Computed properties of TiZr2NbN4 (Cmmm)

TiZr2NbN4 was built from HfZr2NbN4 (Cmmm; itself made from ZrN by substitution) by replacing Hf by Ti.

Method
We optimised the atoms and lattice with plane-wave PBEsol in VASP, keeping the symmetry. For comparison we relaxed it with the machine-learned potential PET-MAD-S 1.6.

Computing times, on virtual CPUs of a shared server
Method | k-points | One run
PBEsol (VASP) | 7×7×12 | 4.4 min on 2 CPUs
PET-MAD-S 1.6 | n/a | under 1 s on 1 CPU
One run is the wall time to compute the 8-atom cell from scratch, at fixed geometry with those k-points, plus any analysis of its bands, orbitals and charges, which differs between methods.

The density of states is a broadened average over interpolated bands, and can be 20% or more from the value at the Fermi level itself.

Properties
Property | Method and value
Formation energy (eV/atom) | PBEsol gives −1.737, PET-MAD-S 1.6 gives −1.722
Volume per atom (Å³) | PBEsol gives 10.90, PET-MAD-S 1.6 gives 11.22
Bulk modulus (GPa) | PET-MAD-S 1.6 gives 233
Density of states at E_F (states/eV per atom) | PBEsol gives 0.41

It has no band gap in PBEsol, and the states at the Fermi level are mainly Ti d, Nb d and Zr d.

Stability
At 0 K, PET-MAD-S 1.6 finds it unstable, with imaginary vibration at the zone centre (down to 90i cm⁻¹).

Structure
The crystal is orthorhombic (Cmmm). Its primitive cell in JSON:
{"lattice_angstrom": [[5.4358, 0.0109, 0.0], [-1.7962, 5.1305, 0.0], [0.0, 0.0, 3.1254]], "species": ["N", "N", "N", "N", "Zr", "Zr", "Nb", "Ti"], "fractional": [[0.7447, 0.2553, 0.0], [0.259, 0.259, 0.5], [0.741, 0.741, 0.5], [0.2553, 0.7447, 0.0], [0.0, 0.5, 0.5], [0.5, 0.0, 0.5], [0.0, 0.0, 0.0], [0.5, 0.5, 0.0]]}